Relaxed structures: VRuCoSi3

One point defect at a time was put into VRuCoSi3: Co vacancy; Ru-on-Co antisite; Ru vacancy. The perfect cell has 24 atoms. Its lattice was held, and the atoms relaxed.

A neutral Co vacancy in VRuCoSi3 (R3m), 24-atom cell, relaxed in r2SCAN:
{"group": "R3m", "cell": {"a": 7.651, "c": 19.83}, "sites": [["Co", "9b", 0.0009, 0.5004, 0.999], ["Ru", "3a", 0, 0, 0.4995], ["Ru", "9b", 0.0101, 0.505, 0.5007], ["Si", "3a", 0, 0, 0.1268], ["Si", "3a", 0, 0, 0.3747], ["Si", "3a", 0, 0, 0.6251], ["Si", "9b", 0.0039, 0.502, 0.1137], ["Si", "9b", 0.0084, 0.5042, 0.3736], ["Si", "9b", 0.1733, 0.3467, 0.9609], ["V", "3a", 0, 0, 0.902], ["V", "9b", 0.0007, 0.5003, 0.876]]}

A neutral Co vacancy in VRuCoSi3 (R3m), 24-atom cell, relaxed in PBEsol:
{"group": "R3m", "cell": {"a": 7.641, "c": 19.726}, "sites": [["Co", "9b", 0.0008, 0.5004, 0.9993], ["Ru", "3a", 0, 0, 0.4996], ["Ru", "9b", 0.0098, 0.5049, 0.5007], ["Si", "3a", 0, 0, 0.1257], ["Si", "3a", 0, 0, 0.3746], ["Si", "3a", 0, 0, 0.6251], ["Si", "9b", 0.0038, 0.5019, 0.1147], ["Si", "9b", 0.0046, 0.5023, 0.3732], ["Si", "9b", 0.173, 0.3459, 0.9607], ["V", "3a", 0, 0, 0.9006], ["V", "9b", 0.0007, 0.5003, 0.876]]}

A neutral Ru-on-Co antisite in VRuCoSi3 (R3m), 24-atom cell, relaxed in r2SCAN:
{"group": "R3m", "cell": {"a": 7.651, "c": 19.83}, "sites": [["Co", "9b", 0.1672, 0.3344, 0.3305], ["Ru", "3a", 0, 0, 0.012], ["Ru", "3a", 0, 0, 0.499], ["Ru", "9b", 0.0101, 0.5051, 0.5013], ["Si", "3a", 0, 0, 0.132], ["Si", "3a", 0, 0, 0.3736], ["Si", "3a", 0, 0, 0.6246], ["Si", "9b", 0.0012, 0.5006, 0.1121], ["Si", "9b", 0.021, 0.5105, 0.3757], ["Si", "9b", 0.1714, 0.3429, 0.9602], ["V", "3a", 0, 0, 0.8857], ["V", "9b", 0.1674, 0.3347, 0.2114]]}

A neutral Ru-on-Co antisite in VRuCoSi3 (R3m), 24-atom cell, relaxed in PBEsol:
{"group": "R3m", "cell": {"a": 7.641, "c": 19.726}, "sites": [["Co", "9b", 0.1672, 0.3345, 0.3305], ["Ru", "3a", 0, 0, 0.0124], ["Ru", "3a", 0, 0, 0.4985], ["Ru", "9b", 0.01, 0.505, 0.5012], ["Si", "3a", 0, 0, 0.1331], ["Si", "3a", 0, 0, 0.3731], ["Si", "3a", 0, 0, 0.6239], ["Si", "9b", 0.0012, 0.5006, 0.113], ["Si", "9b", 0.0211, 0.5105, 0.3754], ["Si", "9b", 0.171, 0.3421, 0.9599], ["V", "3a", 0, 0, 0.8853], ["V", "9b", 0.1675, 0.335, 0.2112]]}

A neutral Ru vacancy in VRuCoSi3 (R3m), 24-atom cell, relaxed in r2SCAN:
{"group": "R3m", "cell": {"a": 7.651, "c": 19.83}, "sites": [["Co", "3a", 0, 0, 0.9931], ["Co", "9b", 0.0016, 0.5008, 0.0042], ["Ru", "9b", 0.1787, 0.3574, 0.835], ["Si", "3a", 0, 0, 0.1048], ["Si", "3a", 0, 0, 0.3676], ["Si", "3a", 0, 0, 0.6395], ["Si", "9b", 0.0052, 0.5026, 0.1224], ["Si", "9b", 0.1669, 0.3338, 0.9589], ["Si", "9b", 0.1695, 0.339, 0.7075], ["V", "3a", 0, 0, 0.8745], ["V", "9b", 0.1998, 0.3996, 0.2115]]}

A neutral Ru vacancy in VRuCoSi3 (R3m), 24-atom cell, relaxed in PBEsol:
{"group": "R3m", "cell": {"a": 7.641, "c": 19.726}, "sites": [["Co", "3a", 0, 0, 0.993], ["Co", "9b", 0.0022, 0.5011, 0.0039], ["Ru", "9b", 0.1781, 0.3563, 0.8345], ["Si", "3a", 0, 0, 0.1055], ["Si", "3a", 0, 0, 0.37], ["Si", "3a", 0, 0, 0.6378], ["Si", "9b", 0.0104, 0.5052, 0.1234], ["Si", "9b", 0.1671, 0.3342, 0.9583], ["Si", "9b", 0.1691, 0.3382, 0.7072], ["V", "3a", 0, 0, 0.8736], ["V", "9b", 0.1972, 0.3945, 0.2121]]}
